Relaxed structures: LaCuGa

Films of LaCuGa with (10-10) faces were cut to different thicknesses. Each has the bulk's composition, and bare surfaces. Indices refer to the conventional cell of the ordered crystal (P-62m). The in-plane lattice was held at the bulk's, and all atoms relaxed.

LaCuGa (P-62m), relaxed in PBEsol:
{"group": "P-62m", "cell": {"a": 7.026, "c": 4.198}, "sites": [["Cu", "1a", 0, 0, 0], ["Cu", "2d", "1/3", "2/3", 0.5], ["Ga", "3g", 0, 0.2321, 0.5], ["La", "3f", 0, 0.5775, 0]]}

The (10-10) surface of LaCuGa (P-62m), 6.1 Å film, relaxed in r2SCAN:
9
Lattice="7.1853 0 0 0 4.1879 0 0 0 18.1395" pbc="T T F"
La 2.244 0 6.61
Cu 7.049 2.094 7.092
Ga 4.437 2.094 7.676
Cu 3.592 0 9.07
La 6.514 0 9.07
Ga 1.954 2.094 9.07
Ga 4.437 2.094 10.464
Cu 7.049 2.094 11.048
La 2.244 0 11.529

The (10-10) surface of LaCuGa (P-62m), 6.1 Å film, relaxed in PBEsol:
9
Lattice="7.0257 0 0 0 4.1988 0 0 0 18.1395" pbc="T T F"
La 2.174 0 6.627
Cu 6.935 2.099 7.158
Ga 4.351 2.099 7.674
Cu 3.479 0 9.07
La 6.368 0 9.07
Ga 1.875 2.099 9.07
Ga 4.351 2.099 10.466
Cu 6.935 2.099 10.982
La 2.174 0 11.513

The (10-10) surface of LaCuGa (P-62m), 12.2 Å film, relaxed in r2SCAN:
18
Lattice="7.1853 0 0 0 4.1879 0 0 0 24.2187" pbc="T T F"
La 2.291 0 6.527
Cu 7.071 2.094 6.876
Ga 4.377 2.094 7.674
La 6.557 0 8.841
Ga 1.942 2.094 8.987
Cu 3.606 0 9.132
Ga 4.461 2.094 10.446
Cu 7.153 2.094 10.983
La 2.061 0 11.613
La 5.654 0 12.606
Cu 3.56 2.094 13.236
Ga 0.868 2.094 13.772
Cu 0.013 0 15.087
Ga 5.535 2.094 15.232
La 2.964 0 15.377
Ga 0.785 2.094 16.545
Cu 3.478 2.094 17.342
La 5.884 0 17.692

The (10-10) surface of LaCuGa (P-62m), 12.2 Å film, relaxed in PBEsol:
18
Lattice="7.0257 0 0 0 4.1988 0 0 0 24.2187" pbc="T T F"
La 2.22 0 6.607
Cu 6.966 2.099 7.056
Ga 4.316 2.099 7.723
La 6.412 0 8.957
Ga 1.863 2.099 9.04
Cu 3.502 0 9.173
Ga 4.353 2.099 10.5
Cu 7.003 2.099 11.048
La 2.007 0 11.626
La 5.52 0 12.592
Cu 3.49 2.099 13.171
Ga 0.84 2.099 13.719
Cu 7.015 0 15.046
Ga 5.376 2.099 15.179
La 2.899 0 15.261
Ga 0.803 2.099 16.496
Cu 3.453 2.099 17.163
La 5.732 0 17.611

The (10-10) surface of LaCuGa (P-62m), 18.2 Å film, relaxed in r2SCAN:
27
Lattice="7.1853 0 0 0 4.1879 0 0 0 30.2978" pbc="T T F"
La 2.263 0 6.45
Cu 7.087 2.094 6.79
Ga 4.335 2.094 7.615
La 6.522 0 8.749
Ga 1.905 2.094 8.923
Cu 3.573 0 9.063
Ga 4.442 2.094 10.384
Cu 7.159 2.094 10.875
La 2.047 0 11.547
La 5.714 0 12.52
Cu 3.609 2.094 13.053
Ga 0.863 2.094 13.735
Cu 0.051 0 15.149
La 3.083 0 15.149
Ga 5.609 2.094 15.149
Ga 0.863 2.094 16.563
Cu 3.609 2.094 17.245
La 5.714 0 17.778
La 2.047 0 18.751
Cu 7.159 2.094 19.422
Ga 4.442 2.094 19.914
Cu 3.573 0 21.235
Ga 1.905 2.094 21.375
La 6.522 0 21.548
Ga 4.335 2.094 22.683
Cu 7.087 2.094 23.508
La 2.263 0 23.847

The (10-10) surface of LaCuGa (P-62m), 18.2 Å film, relaxed in PBEsol:
27
Lattice="7.0257 0 0 0 4.1988 0 0 0 30.2978" pbc="T T F"
La 2.204 0 6.598
Cu 6.962 2.099 7.033
Ga 4.295 2.099 7.718
La 6.395 0 8.936
Ga 1.85 2.099 9.041
Cu 3.484 0 9.17
Ga 4.344 2.099 10.497
Cu 7.004 2.099 11.018
La 2.001 0 11.628
La 5.568 0 12.581
Cu 3.522 2.099 13.106
Ga 0.839 2.099 13.734
Cu 0.033 0 15.149
La 2.993 0 15.149
Ga 5.424 2.099 15.149
Ga 0.839 2.099 16.563
Cu 3.522 2.099 17.192
La 5.568 0 17.716
La 2.001 0 18.669
Cu 7.004 2.099 19.279
Ga 4.344 2.099 19.8
Cu 3.484 0 21.127
Ga 1.85 2.099 21.257
La 6.395 0 21.362
Ga 4.295 2.099 22.58
Cu 6.962 2.099 23.265
La 2.204 0 23.699
